Relaxed structures: TlCl2Br

Sheets with different numbers of (001) layers were taken from layered TlCl2Br, stacked as in the bulk. Indices refer to the conventional cell of the ordered crystal (Cm). Each sheet stands free in vacuum, and its atoms and in-plane lattice relaxed.

TlCl2Br (Cm), relaxed in rVV10 (our DFT code):
{"group": "Cm", "cell": {"a": 6.808, "b": 11.692, "c": 6.426, "beta": 109.93}, "sites": [["Br", "4b", 0.252, 0.1623, 0.7361], ["Cl", "2a", 0.2264, 0, 0.2553], ["Cl", "2a", 0.2599, 0.5, 0.7484], ["Cl", "4b", 0.2615, 0.3244, 0.253], ["Tl", "4b", 0.4978, 0.3338, 0.999]]}

TlCl2Br (Cm), relaxed in r2SCAN+D3(BJ) (our DFT code):
{"group": "Cm", "cell": {"a": 6.741, "b": 11.554, "c": 6.518, "beta": 109.48}, "sites": [["Br", "4b", 0.2507, 0.1661, 0.7443], ["Cl", "2a", 0.2177, 0, 0.2463], ["Cl", "2a", 0.2691, 0.5, 0.7594], ["Cl", "4b", 0.2615, 0.3213, 0.2434], ["Tl", "4b", 0.4989, 0.3337, 0.9994]]}

A sheet of TlCl2Br (Cm), 1 layer, relaxed in HSE06+D3 (VASP):
8
Lattice="6.727 -0.001 0 -3.3211 5.8501 0 0 0 16.1369" pbc="T T F"
Cl 0.459 0.788 6.544
Cl 4.178 2.949 6.547
Cl 0.502 5.089 6.547
Tl 5.056 0.972 8.036
Tl -1.65 4.877 8.036
Cl 2.895 4.971 9.487
Br 2.835 0.921 9.632
Br -0.598 2.92 9.632

A sheet of TlCl2Br (Cm), 1 layer, relaxed in rVV10 (our DFT code):
8
Lattice="6.7687 0.0061 0 -3.3355 5.8897 0 0 0 16.1369" pbc="T T F"
Cl 0.485 0.832 6.499
Cl 4.151 2.974 6.504
Cl 0.538 5.078 6.504
Tl 5.085 0.985 8.039
Tl -1.653 4.908 8.039
Cl 2.884 4.953 9.532
Br 2.813 1.002 9.672
Br -0.517 2.941 9.672

A sheet of TlCl2Br (Cm), 1 layer, relaxed in r2SCAN+D3(BJ) (our DFT code):
8
Lattice="6.7016 0.0052 0 -3.3032 5.831 0 0 0 16.1369" pbc="T T F"
Cl 0.467 0.801 6.532
Cl 4.139 2.943 6.537
Cl 0.516 5.052 6.537
Tl 5.036 0.976 8.038
Tl -1.637 4.861 8.038
Cl 2.873 4.935 9.497
Br 2.808 0.953 9.641
Br -0.557 2.912 9.641

A sheet of TlCl2Br (Cm), 2 layers, relaxed in HSE06+D3 (VASP):
16
Lattice="6.7211 0.0012 0 -3.3163 5.846 0 0 0 22.1786" pbc="T T F"
Cl 0.454 0.779 6.376
Cl 4.168 2.947 6.384
Cl 0.506 5.079 6.384
Tl 5.05 0.967 7.871
Tl -1.651 4.869 7.871
Cl 2.898 4.977 9.34
Br 2.824 0.938 9.447
Br -0.578 2.919 9.447
Cl 4.927 1.106 12.765
Cl 1.561 2.681 12.754
Cl -1.469 4.831 12.765
Tl 2.766 0.91 14.241
Tl -0.574 2.854 14.241
Cl 0.585 1.005 15.693
Br 3.926 2.804 15.837
Br 0.501 4.798 15.837

A sheet of TlCl2Br (Cm), 2 layers, relaxed in rVV10 (our DFT code):
16
Lattice="6.7632 0.0056 0 -3.3333 5.8848 0 0 0 22.1786" pbc="T T F"
Cl 0.476 0.818 6.474
Cl 4.131 2.965 6.485
Cl 0.54 5.056 6.485
Tl 5.076 0.969 8.018
Tl -1.663 4.893 8.018
Cl 2.886 4.957 9.549
Br 2.798 1.021 9.625
Br -0.493 2.937 9.625
Cl 4.994 1.062 12.576
Cl 1.606 2.759 12.565
Cl -1.541 4.868 12.576
Tl 2.787 0.918 14.099
Tl -0.577 2.877 14.099
Cl 0.558 0.958 15.595
Br 3.914 2.9 15.734
Br 0.591 4.835 15.734

A sheet of TlCl2Br (Cm), 2 layers, relaxed in r2SCAN+D3(BJ) (our DFT code):
16
Lattice="6.6943 0.0069 0 -3.2981 5.8255 0 0 0 22.1786" pbc="T T F"
Cl 0.458 0.787 6.465
Cl 4.122 2.935 6.477
Cl 0.518 5.033 6.477
Tl 5.026 0.964 7.976
Tl -1.642 4.847 7.976
Cl 2.876 4.939 9.463
Br 2.793 0.968 9.556
Br -0.537 2.907 9.556
Cl 1.572 2.699 12.637
Cl 4.925 1.084 12.652
Cl -1.488 4.818 12.652
Tl 2.761 0.913 14.14
Tl -0.568 2.852 14.14
Cl 0.572 0.983 15.602
Br 3.898 2.835 15.743
Br 0.542 4.79 15.743
